Crystal record: ZrW3CrN5 (R3m)

ZrW3CrN5 was built from ZrNb3CrN5 (R3m; itself made from NbN by substitution) by replacing Nb by W.

Method
Structure relaxed by r2SCAN in the program VASP. Relaxed separately: PBEsol (VASP) and the machine-learned potential MACE-MPA-0.

Computing times, on virtual CPUs of a shared AMD EPYC server
Method | k-points | One run
r2SCAN (VASP) | 11×11×11 | not given
PBEsol (VASP) | 11×11×11 | not given
TM (VASP) | 11×11×11 | not given
MACE-MPA-0 | n/a | under 1 s on 1 CPU
PBEsol+DMFT (w2dynamics) | 14×14×14 | 16 min on 8 CPUs
One run is the wall time to compute the 10-atom cell from scratch, at fixed geometry with those k-points, plus any analysis of its bands, orbitals and charges, which differs between methods. DMFT's k-points and times are for primitive cells, which can have fewer atoms, and one run covers its bands and all the iterations of its loop.

A machine-learned potential finds that this structure, once disturbed, distorts and gains at least 133 meV per atom. r2SCAN tends to overstate a metal's moments. The density of states is a broadened average over interpolated bands, and can be 20% or more from the value at the Fermi level itself. The spins were started parallel, and another order may lie lower. A review of the runs doubts the density of states, spin moment per atom and formation energy from PBEsol (VASP), as the cell's symmetry or starting geometry may have kept it from a lower structure.

Properties
Formation energy (eV/atom): r2SCAN gives −0.446, PBEsol gives −0.495, MACE-MPA-0 gives −0.410
Spin moment per atom (μB): r2SCAN gives 0.29, PBEsol gives 0.25
Volume per atom (Å³): r2SCAN gives 10.29, PBEsol gives 10.05, MACE-MPA-0 gives 10.31
Density of states at E_F (states/eV per atom): r2SCAN gives 0.40, PBEsol gives 0.52

It has no band gap in r2SCAN. With 15×15×15 k-points in place of 11×11×11, r2SCAN gives a density of states at E_F of 0.44 states/eV per atom. Dynamical mean-field theory (PBEsol+DMFT in w2dynamics; U = 5.7 eV and J = 0.7 eV on Cr d; a static U of 6 eV on N p) describes the paramagnet at 600 K. Such results depend on U and J, and some true Mott insulators stay metals. The paramagnet is a metal whose carriers scatter off the localised d electrons of Cr, so no mass enhancement is given. It has unscreened d moments of up to 2.8 μB.

Stability
At 0 K, MACE-MPA-0 finds it unstable, with imaginary vibration at the zone centre (down to 78i cm⁻¹).

Structure
The crystal is trigonal (R3m). Its primitive cell in POSCAR format:
ZrW3CrN5
1.0
1.4745 2.5539 0
-1.4745 2.5539 0
0 -1.7026 13.6572
N Cr Zr W
5 1 1 3
Direct
0.9981 0.9981 0.9943
0.5959 0.5959 0.7876
0.2038 0.2038 0.6114
0.8038 0.8038 0.4114
0.3987 0.3987 0.196
0.8994 0.8994 0.6982
0.1014 0.1014 0.3043
0.2961 0.2961 0.8884
0.5024 0.5024 0.5073
0.7004 0.7004 0.101